Relaxed structures: PtNi8

Films of PtNi8 with (100) faces were cut to different thicknesses. Each has the bulk's composition, and bare surfaces. Indices refer to the conventional cell of the ordered crystal (I4/mmm). On the cubic axes of the simpler crystal in which Ni and Pt aren't told apart, (100) is of the type {110}. The in-plane lattice was held at the bulk's, and all atoms relaxed.

The (100) surface of PtNi8 (I4/mmm), 3.7 Å film, spin-polarized, relaxed in PBEsol:
9
Lattice="7.4837 0 0 0 3.5273 0 0 0 15.5632" pbc="T T F"
Ni 2.408 0 6.625
Ni 5.076 0 6.625
Ni 0 0 6.652
Ni 1.207 1.764 7.782
Pt 3.742 1.764 7.782
Ni 6.277 1.764 7.782
Ni 0 0 8.911
Ni 2.408 0 8.939
Ni 5.076 0 8.939

The (100) surface of PtNi8 (I4/mmm), 3.7 Å film, spin-polarized, relaxed in r2SCAN:
9
Lattice="7.5219 0 0 0 3.5459 0 0 0 15.5632" pbc="T T F"
Ni 2.408 0 6.632
Ni 5.114 0 6.632
Ni 0 0 6.653
Ni 1.207 1.773 7.782
Pt 3.761 1.773 7.782
Ni 6.315 1.773 7.782
Ni 0 0 8.91
Ni 2.408 0 8.931
Ni 5.114 0 8.931

The (100) surface of PtNi8 (I4/mmm), 7.5 Å film, spin-polarized, relaxed in PBEsol:
18
Lattice="7.4837 0 0 0 3.5273 0 0 0 19.3051" pbc="T T F"
Ni 2.366 0 6.631
Ni 5.117 0 6.631
Ni 0 0 6.73
Pt 3.742 1.764 7.658
Ni 1.209 1.764 7.812
Ni 6.274 1.764 7.812
Ni 2.47 0 9.041
Ni 5.014 0 9.041
Ni 0 0 9.07
Ni 3.742 1.764 10.235
Ni 1.272 1.764 10.264
Ni 6.212 1.764 10.264
Ni 2.532 0 11.493
Ni 4.951 0 11.493
Pt 0 0 11.647
Ni 3.742 1.764 12.575
Ni 1.375 1.764 12.674
Ni 6.108 1.764 12.674

The (100) surface of PtNi8 (I4/mmm), 7.5 Å film, spin-polarized, relaxed in r2SCAN:
18
Lattice="7.5219 0 0 0 3.5459 0 0 0 19.3051" pbc="T T F"
Ni 2.381 0 6.632
Ni 5.141 0 6.632
Ni 0 0 6.723
Pt 3.761 1.773 7.66
Ni 1.211 1.773 7.804
Ni 6.311 1.773 7.804
Ni 2.476 0 9.032
Ni 5.046 0 9.032
Ni 0 0 9.056
Ni 3.761 1.773 10.249
Ni 1.285 1.773 10.273
Ni 6.237 1.773 10.273
Ni 2.55 0 11.501
Ni 4.972 0 11.501
Pt 0 0 11.645
Ni 3.761 1.773 12.583
Ni 1.38 1.773 12.673
Ni 6.142 1.773 12.673

The (100) surface of PtNi8 (I4/mmm), 11.2 Å film, spin-polarized, relaxed in PBEsol:
27
Lattice="7.4837 0 0 0 3.5273 0 0 0 23.0471" pbc="T T F"
Ni 2.374 0 6.64
Ni 5.11 0 6.64
Ni 0 0 6.69
Pt 3.742 1.764 7.684
Ni 1.211 1.764 7.79
Ni 6.273 1.764 7.79
Ni 0 0 9.023
Ni 2.478 0 9.071
Ni 5.006 0 9.071
Ni 1.288 1.764 10.256
Ni 3.742 1.764 10.299
Ni 6.196 1.764 10.256
Pt 0 0 11.524
Ni 2.535 0 11.524
Ni 4.948 0 11.524
Ni 3.742 1.764 12.748
Ni 1.288 1.764 12.791
Ni 6.196 1.764 12.791
Ni 0 0 14.024
Ni 2.478 0 13.976
Ni 5.006 0 13.976
Ni 1.211 1.764 15.258
Ni 6.273 1.764 15.258
Pt 3.742 1.764 15.363
Ni 0 0 16.357
Ni 2.374 0 16.407
Ni 5.11 0 16.407

The (100) surface of PtNi8 (I4/mmm), 15.0 Å film, spin-polarized, relaxed in PBEsol:
36
Lattice="7.4837 0 0 0 3.5273 0 0 0 26.7891" pbc="T T F"
Ni 2.372 0 6.636
Ni 5.111 0 6.636
Ni 0 0 6.697
Pt 3.742 1.764 7.672
Ni 1.211 1.764 7.791
Ni 6.273 1.764 7.791
Ni 0 0 9.033
Ni 2.475 0 9.064
Ni 5.009 0 9.064
Ni 1.287 1.764 10.264
Ni 3.742 1.764 10.279
Ni 6.196 1.764 10.264
Pt 0 0 11.538
Ni 2.531 0 11.51
Ni 4.952 0 11.51
Ni 3.742 1.764 12.717
Ni 1.28 1.764 12.816
Ni 6.203 1.764 12.816
Ni 2.462 0 13.973
Ni 5.022 0 13.973
Ni 0 0 14.072
Ni 1.211 1.764 15.279
Pt 3.742 1.764 15.251
Ni 6.273 1.764 15.279
Ni 0 0 16.51
Ni 2.455 0 16.525
Ni 5.029 0 16.525
Ni 1.267 1.764 17.725
Ni 6.217 1.764 17.725
Ni 3.742 1.764 17.756
Ni 2.531 0 18.998
Ni 4.952 0 18.998
Pt 0 0 19.117
Ni 3.742 1.764 20.092
Ni 1.369 1.764 20.153
Ni 6.114 1.764 20.153

The (100) surface of PtNi8 (I4/mmm), 15.0 Å film, spin-polarized, relaxed in r2SCAN:
36
Lattice="7.5219 0 0 0 3.5459 0 0 0 26.7891" pbc="T T F"
Ni 2.385 0 6.61
Ni 5.137 0 6.61
Ni 0 0 6.665
Pt 3.761 1.773 7.66
Ni 1.211 1.773 7.774
Ni 6.311 1.773 7.774
Ni 0 0 8.999
Ni 2.48 0 9.027
Ni 5.042 0 9.027
Ni 1.298 1.773 10.249
Ni 6.224 1.773 10.249
Ni 3.761 1.773 10.275
Pt 0 0 11.527
Ni 2.546 0 11.507
Ni 4.976 0 11.507
Ni 3.761 1.773 12.712
Ni 1.292 1.773 12.803
Ni 6.23 1.773 12.803
Ni 2.469 0 13.986
Ni 5.053 0 13.986
Ni 0 0 14.078
Ni 1.215 1.773 15.282
Pt 3.761 1.773 15.263
Ni 6.307 1.773 15.282
Ni 0 0 16.514
Ni 2.463 0 16.54
Ni 5.059 0 16.54
Ni 1.281 1.773 17.762
Ni 3.761 1.773 17.79
Ni 6.241 1.773 17.762
Ni 2.55 0 19.015
Ni 4.972 0 19.015
Pt 0 0 19.129
Ni 3.761 1.773 20.124
Ni 1.376 1.773 20.179
Ni 6.146 1.773 20.179
